Relaxed structures: GeSi3C6

Hydrostatic pressure was applied to GeSi3C6. The atoms and the lattice relaxed at each pressure.

GeSi3C6 (R3m), at 0.5 GPa, relaxed in rev-vdW-DF2 (VASP):
{"group": "R3m", "cell": {"a": 2.813, "c": 44.29}, "sites": [["C", "3a", 0, 0, 0.2364], ["C", "3a", 0, 0, 0.4244], ["C", "3a", 0, 0, 0.4584], ["C", "3a", 0, 0, 0.5805], ["C", "3a", 0, 0, 0.8041], ["C", "3a", 0, 0, 0.8378], ["Ge", "3a", 0, 0, 0.1913], ["Si", "3a", 0, 0, 0.0188], ["Si", "3a", 0, 0, 0.0727], ["Si", "3a", 0, 0, 0.6255]]}

GeSi3C6 (R3m), at 1 GPa, relaxed in rev-vdW-DF2 (VASP):
{"group": "R3m", "cell": {"a": 2.81, "c": 44.192}, "sites": [["C", "3a", 0, 0, 0.1621], ["C", "3a", 0, 0, 0.1959], ["C", "3a", 0, 0, 0.4194], ["C", "3a", 0, 0, 0.5417], ["C", "3a", 0, 0, 0.5757], ["C", "3a", 0, 0, 0.7635], ["Ge", "3a", 0, 0, 0.8086], ["Si", "3a", 0, 0, 0.3743], ["Si", "3a", 0, 0, 0.9275], ["Si", "3a", 0, 0, 0.9814]]}

GeSi3C6 (R3m), at 1.5 GPa, relaxed in rev-vdW-DF2 (VASP):
{"group": "R3m", "cell": {"a": 2.808, "c": 44.133}, "sites": [["C", "3a", 0, 0, 0.1621], ["C", "3a", 0, 0, 0.1959], ["C", "3a", 0, 0, 0.4193], ["C", "3a", 0, 0, 0.5417], ["C", "3a", 0, 0, 0.5758], ["C", "3a", 0, 0, 0.7634], ["Ge", "3a", 0, 0, 0.8085], ["Si", "3a", 0, 0, 0.3741], ["Si", "3a", 0, 0, 0.9276], ["Si", "3a", 0, 0, 0.9815]]}
